Relaxed structures: MnCoPtNi

Biaxial strain was applied to MnCoPtNi in the (001) plane. Positive strain is tensile. Indices refer to the conventional cell of the ordered crystal (Pmmm). On the tetragonal axes of the simpler crystal in which Mn and Co aren't told apart, (001) is of the type {001}. The atoms and the rest of the lattice relaxed, so that the only stress is the imposed one.

MnCoPtNi (Pmmm), -1.5% biaxial strain in the (001) plane, spin-polarized, relaxed in PBEsol (Quantum ESPRESSO):
{"group": "Pmmm", "cell": {"a": 3.534, "b": 3.556, "c": 3.72}, "sites": [["Co", "1f", 0.5, 0.5, 0], ["Mn", "1a", 0, 0, 0], ["Ni", "1d", 0.5, 0, 0.5], ["Pt", "1g", 0, 0.5, 0.5]]}

MnCoPtNi (Pmmm), +3% biaxial strain in the (001) plane, spin-polarized, relaxed in PBEsol (Quantum ESPRESSO) (doubtful):
{"group": "Pmmm", "cell": {"a": 3.581, "b": 3.696, "c": 3.718}, "sites": [["Co", "1g", 0, 0.5, 0.5], ["Mn", "1a", 0, 0, 0], ["Ni", "1f", 0.5, 0.5, 0], ["Pt", "1d", 0.5, 0, 0.5]]}

MnCoPtNi (Pmmm), +3% biaxial strain in the (001) plane, other dimensions held, spin-polarized, relaxed in PBEsol (Quantum ESPRESSO):
{"group": "Pmmm", "cell": {"a": 3.668, "b": 3.696, "c": 3.718}, "sites": [["Co", "1g", 0, 0.5, 0.5], ["Mn", "1a", 0, 0, 0], ["Ni", "1f", 0.5, 0.5, 0], ["Pt", "1d", 0.5, 0, 0.5]]}
